Relaxed structures: TlBS3

The amount of Si in TlBS3 was varied, by putting it in place of one Tl atom in cells of 40 and 20 atoms. In each cell the atoms and the lattice relaxed.

Si substituting for Tl in TlBS3 (P21/c), 12.5% Si, spin-polarized, relaxed in r2SCAN (VASP):
40
Lattice="-4.3352 0.088 -5.0628 9.2033 0.0991 -5.5755 -0.0188 -12.4834 0.2022" pbc="T T T"
S 4.076 -2.235 -9.628
S 5.675 -11.619 -9.121
Tl 2.72 -11.5 -9.085
S 4.515 -8.715 -8.868
S 2.69 -4.864 -8.848
B 6.021 -9.922 -8.495
S 4.507 -7.504 -7.178
S 2.908 -3.859 -7.051
B 1.267 -2.809 -7.104
Tl 5.06 -0.666 -6.847
S 6.413 -9.817 -6.63
S -0.357 -9.74 -6.608
Tl 7.762 -7.015 -6.565
Tl 1.237 -6.718 -6.571
S 6.409 -3.652 -6.585
S 8.404 -1.328 -6.389
S -0.253 -3.728 -6.333
S 3.162 -10.059 -6.176
Tl -1.972 -0.628 -6.133
B 4.805 -9.004 -5.993
S 1.589 -1.288 -6.009
B -1.99 -9.2 -5.824
B 6.738 -3.309 -4.744
B 0.01 -3.406 -4.477
S 2.988 -10.875 -4.287
S 5.092 -8.563 -4.17
Tl 3.489 -4.82 -4.185
S 1.611 -2.331 -4.217
S -1.659 -9.087 -3.901
Tl -3.255 -5.065 -3.889
S 5.268 -2.417 -3.864
S -1.541 -2.602 -3.661
S 0.26 -5.059 -3.53
Si 0.657 -9.94 -3.435
S 2.009 -8.079 -3.373
B 3.627 -9.352 -3.323
B -1.217 -2.995 -1.824
S 0.366 -4.121 -1.69
S 1.985 -7.488 -1.408
S 0.777 -10.36 -1.34

Si substituting for Tl in TlBS3 (P21/c), 12.5% Si, spin-polarized, relaxed in PBEsol (VASP):
40
Lattice="-4.2225 0.0756 -4.9625 9.0791 0.0916 -5.5635 -0.0254 -12.1531 0.1794" pbc="T T T"
S 4.089 -2.192 -9.515
S 5.614 -11.333 -9.089
Tl 2.663 -11.25 -8.972
S 4.44 -8.49 -8.758
S 2.721 -4.791 -8.722
B 5.974 -9.649 -8.432
S 4.485 -7.253 -7.079
S 2.965 -3.697 -6.974
B 1.294 -2.726 -7.037
Tl 5.01 -0.644 -6.803
S 6.381 -9.576 -6.569
Tl 7.722 -6.809 -6.555
S 6.343 -3.61 -6.58
S -0.312 -9.551 -6.468
Tl 1.249 -6.559 -6.495
S 8.274 -1.239 -6.367
S -0.201 -3.676 -6.284
S 3.144 -9.811 -6.145
Tl -1.905 -0.607 -6.073
B 4.78 -8.769 -5.926
S 1.578 -1.202 -5.944
B -1.953 -8.957 -5.735
B 6.648 -3.245 -4.742
B 0.04 -3.34 -4.432
S 2.952 -10.659 -4.264
Tl 3.449 -4.748 -4.192
S 1.627 -2.266 -4.158
S 5.087 -8.393 -4.099
S 5.175 -2.343 -3.898
S -1.638 -8.788 -3.826
Tl -3.176 -5.003 -3.837
S -1.517 -2.541 -3.649
Si 0.628 -9.695 -3.46
S 0.303 -4.971 -3.462
S 2.02 -7.861 -3.397
B 3.578 -9.141 -3.291
B -1.184 -2.903 -1.81
S 0.439 -3.948 -1.663
S 1.98 -7.239 -1.429
S 0.717 -10.081 -1.329

Si substituting for Tl in TlBS3 (P21/c), 25% Si, spin-polarized, relaxed in r2SCAN (VASP):
20
Lattice="-2.479 -0.188 5.384 6.8652 0.0835 -0.2717 0.144 12.31 -0.3618" pbc="T T T"
B 4.436 8.954 0.214
S 6.065 10.004 0.42
Tl 1.108 7.407 0.758
S 2.765 3.302 0.918
S 2.914 9.785 1.094
S 4.722 7.302 1.16
S 0.482 0.958 1.352
Si 5.504 2.053 1.557
S -0.259 3.967 1.672
B 1.301 2.599 1.891
B 3.23 9.315 2.929
S 4.863 8.257 2.991
Tl 3.093 5.346 3.518
S -0.352 4.752 3.564
S 1.705 2.5 3.722
S 1.686 8.435 3.733
Tl 0.044 11.325 3.656
S -1.571 1.951 3.938
S 3.563 10.849 4.004
B 0.001 2.997 4.414

Si substituting for Tl in TlBS3 (P21/c), 25% Si, spin-polarized, relaxed in PBEsol (VASP):
20
Lattice="-2.4956 -0.1765 5.3235 6.6708 0.095 -0.3787 0.1706 12.0652 -0.3281" pbc="T T T"
B 4.311 8.763 0.14
S 5.932 9.797 0.364
Tl 1.086 7.181 0.722
S 2.72 3.26 0.923
S 2.783 9.592 0.985
S 4.595 7.124 1.1
S 0.424 0.926 1.312
Si 5.2 2.061 1.365
S -0.26 3.916 1.637
B 1.231 2.544 1.874
B 3.101 9.145 2.821
S 4.761 8.156 2.892
S -0.353 4.706 3.538
Tl 2.981 5.278 3.455
S 1.575 8.245 3.602
Tl 0.008 11.161 3.587
S 1.647 2.421 3.706
S -1.631 1.934 3.889
S 3.405 10.679 3.895
B -0.058 2.95 4.359
